Relaxed structures: Sc2SiTe

Films of Sc2SiTe with (10-10) faces were cut to different thicknesses. Each has the bulk's composition, and bare surfaces. Indices refer to the conventional cell of the ordered crystal (R-3m). On the cubic axes of the simpler crystal in which Si and Te aren't told apart, (10-10) is of the type {211}. The in-plane lattice was held at the bulk's, and all atoms relaxed.

The (10-10) surface of Sc2SiTe (R-3m), 3.4 Å film, relaxed in r2SCAN:
12
Lattice="3.9933 0 0 0 20.125 0 0 0 15.2695" pbc="T T F"
Te 1.997 16.703 4.941
Sc 0 18.212 6.42
Si 1.997 7.948 7.135
Sc 1.997 15.12 7.282
Te 0 3.354 7.635
Sc 1.997 5.507 7.616
Si 0 13.417 7.635
Sc 1.997 1.202 7.653
Sc 1.997 11.713 7.988
Si 1.997 18.885 8.135
Sc 0 8.621 8.849
Te 1.997 10.13 10.328

The (10-10) surface of Sc2SiTe (R-3m), 3.4 Å film, relaxed in PBEsol:
12
Lattice="3.93 0 0 0 19.876 0 0 0 15.2695" pbc="T T F"
Te 1.965 16.471 4.963
Sc 0 17.95 6.455
Si 1.965 7.925 7.073
Sc 1.965 14.996 7.357
Te 0 3.313 7.635
Sc 1.965 5.475 7.596
Si 0 13.251 7.635
Sc 1.965 1.151 7.673
Sc 1.965 11.505 7.913
Si 1.965 18.576 8.197
Sc 0 8.551 8.814
Te 1.965 10.031 10.307

The (10-10) surface of Sc2SiTe (R-3m), 4.5 Å film, relaxed in r2SCAN:
16
Lattice="3.9933 0 0 0 20.125 0 0 0 16.4042" pbc="T T F"
Te 0 2.616 6.524
Si 0 13.399 6.644
Te 1.997 17.887 6.635
Sc 1.997 11.731 6.937
Sc 1.997 0.574 7.136
Sc 1.997 4.45 7.649
Sc 1.997 15.078 7.618
Si 1.997 7.229 7.862
Si 0 6.187 8.542
Sc 0 8.966 8.755
Sc 0 18.463 8.787
Sc 0 12.843 9.268
Sc 0 1.686 9.468
Si 1.997 0.018 9.76
Te 0 15.655 9.769
Te 1.997 10.801 9.88

The (10-10) surface of Sc2SiTe (R-3m), 4.5 Å film, relaxed in PBEsol:
16
Lattice="3.93 0 0 0 19.876 0 0 0 16.4042" pbc="T T F"
Te 0 2.579 6.416
Te 1.965 17.623 6.631
Si 0 13.169 6.748
Sc 1.965 0.548 7.047
Sc 1.965 11.48 7.065
Sc 1.965 4.373 7.561
Sc 1.965 14.875 7.66
Si 1.965 7.196 7.943
Si 0 6.054 8.461
Sc 0 18.252 8.745
Sc 0 8.878 8.843
Sc 0 1.771 9.339
Sc 0 12.703 9.358
Si 1.965 0.082 9.657
Te 0 15.504 9.774
Te 1.965 10.672 9.988

The (10-10) surface of Sc2SiTe (R-3m), 5.7 Å film, relaxed in r2SCAN:
20
Lattice="3.9933 0 0 0 20.125 0 0 0 17.539" pbc="T T F"
Te 0 2.175 5.767
Si 1.997 6.894 6.215
Sc 1.997 0.177 6.291
Sc 1.997 4.117 6.751
Si 0 5.936 7.191
Sc 0 8.574 7.3
Te 1.997 16.359 7.867
Sc 1.997 13.527 8.53
Sc 0 18.363 8.701
Si 1.997 0 8.769
Sc 0 1.762 8.838
Te 1.997 10.063 8.769
Sc 1.997 6.598 9.009
Te 1.997 3.766 9.672
Sc 0 11.551 10.239
Si 0 14.189 10.348
Sc 1.997 16.008 10.788
Sc 1.997 19.948 11.248
Si 1.997 13.231 11.324
Te 0 17.95 11.772

The (10-10) surface of Sc2SiTe (R-3m), 5.7 Å film, relaxed in PBEsol:
20
Lattice="3.93 0 0 0 19.876 0 0 0 17.539" pbc="T T F"
Te 0 2.055 5.784
Sc 1.965 0.058 6.306
Si 1.965 6.719 6.316
Sc 1.965 3.94 6.834
Si 0 5.744 7.344
Sc 0 8.404 7.36
Te 1.965 16.197 7.8
Sc 1.965 13.368 8.429
Sc 0 18.14 8.728
Si 1.965 0 8.769
Sc 0 1.736 8.811
Te 1.965 9.938 8.769
Sc 1.965 6.508 9.11
Te 1.965 3.679 9.739
Sc 0 11.472 10.179
Si 0 14.132 10.195
Sc 1.965 15.936 10.705
Si 1.965 13.157 11.223
Sc 1.965 19.818 11.233
Te 0 17.821 11.755

The (10-10) surface of Sc2SiTe (R-3m), 6.8 Å film, relaxed in r2SCAN:
24
Lattice="3.9933 0 0 0 20.125 0 0 0 18.6737" pbc="T T F"
Sc 0 8.427 6.087
Si 1.997 6.549 6.402
Te 1.997 10.514 6.678
Sc 1.997 13.354 7.238
Te 0 2.494 7.436
Te 1.997 17.827 7.836
Si 0 6.501 7.911
Sc 1.997 0.563 8.189
Sc 1.997 4.555 8.222
Si 0 14.099 8.725
Sc 1.997 8.224 8.784
Sc 0 11.204 8.916
Sc 1.997 15.629 9.758
Si 1.997 12.735 9.949
Sc 0 18.61 9.89
Sc 0 2.153 10.452
Sc 0 6.146 10.485
Si 1.997 0.208 10.762
Te 0 9.006 10.838
Te 1.997 4.215 11.238
Sc 0 13.48 11.436
Te 0 16.319 11.995
Si 0 0.159 12.272
Sc 1.997 18.407 12.587

The (10-10) surface of Sc2SiTe (R-3m), 6.8 Å film, relaxed in PBEsol:
24
Lattice="3.93 0 0 0 19.876 0 0 0 18.6737" pbc="T T F"
Sc 0 8.291 6.084
Si 1.965 6.404 6.4
Te 1.965 10.369 6.656
Sc 1.965 13.209 7.185
Te 0 2.459 7.407
Si 0 6.373 7.908
Te 1.965 17.548 7.901
Sc 1.965 0.535 8.178
Sc 1.965 4.424 8.291
Sc 1.965 8.142 8.758
Sc 0 11.039 8.795
Si 0 13.858 8.817
Si 1.965 12.643 9.857
Sc 1.965 15.462 9.879
Sc 0 18.359 9.916
Sc 0 2.202 10.383
Sc 0 6.09 10.495
Si 1.965 0.253 10.766
Te 0 8.954 10.773
Te 1.965 4.166 11.266
Sc 0 13.292 11.489
Te 0 16.132 12.018
Si 0 0.222 12.274
Sc 1.965 18.21 12.59
